Cubic Eu3Ir4Pb4 from first principles

The starting structure is that of Sr3Ir4Sn4 (I-43m), with Sr replaced by Eu, and Sn replaced by Pb.

Method
VASP relaxed the atoms and the lattice in PBE+U, with PBE PAW potentials (Eu, Ir, Pb_d), a 520 eV cutoff, Gaussian smearing of 0.1 eV, U = 6 eV on Eu f and 5×5×5 k-points along the computed cell's own vectors. The spins are collinear and spin–orbit coupling is left out, so no moment has an orbital part. An atom's moment is the part within a sphere round it, so the atoms' moments needn't add up to the cell's. In a test, a search of spin orders like the one below ended with antiparallel spins for three in four known antiferromagnets, and with parallel ones for seven in eight ferromagnets.

Computing times, on virtual CPUs of a shared Intel Xeon server
Method | k-points | Work | Runs | Total CPU time
PBE+U (VASP) | 5×5×5 | 1 cell of 11 atoms, relaxed | 6 | 40 h
A total includes any relaxation, mostly from another method's geometry, and further runs for band edges, spin states, other properties or references, whose cells and meshes can differ.

The PBE+U formation energy is against the pure elements, each relaxed by the same method, and has no fitted corrections. In a test on known compounds, such values lay typically 0.05 eV per atom from measured enthalpies, and over 0.18 in one case of ten. It doesn't show whether the crystal is stable against other compounds.

Results
Net spin moment of the 11-atom cell: PBE+U gives 21.36 μB
Formation energy: PBE+U gives −0.175 eV/atom
Volume: PBE+U gives 26.15 Å³ per atom

In PBE+U the state given has parallel spins, and no gap or one of under 0.1 eV. Its spins started with sizes of 7 μB on Eu. The crystal was first relaxed from a start with parallel spins, and two other patterns of signs were then tried at that geometry. The first state is the one given. The nearest other had antiparallel spins that cancel, and lay within 1 meV per atom of Eu of it, above or below. So small a difference leaves the true order open. The relaxation kept the symmetry of the atoms and their starting spins. Any distortions of under 0.02 Å were then averaged out.

Structure
The crystal is cubic (I-43m). Its 11-atom cell in fractional coordinates:
a, b, c = 7.203, 7.203, 7.203 Å; α, β, γ = 109.47°, 109.47°, 109.47°
Eu 0.5 0.5 0
Eu 0 0.5 0.5
Eu 0.5 0 0.5
Ir 0 0.7635 0
Ir 0 0 0.7635
Ir 0.2365 0.2365 0.2365
Ir 0.7635 0 0
Pb 0.3975 0 0
Pb 0 0 0.3975
Pb 0 0.3975 0
Pb 0.6025 0.6025 0.6025

Spin moments in μB, in the same order of atoms:
PBE+U: 6.76 6.76 6.76 −0.03 −0.03 −0.03 −0.03 0.00 0.00 0.00 0.00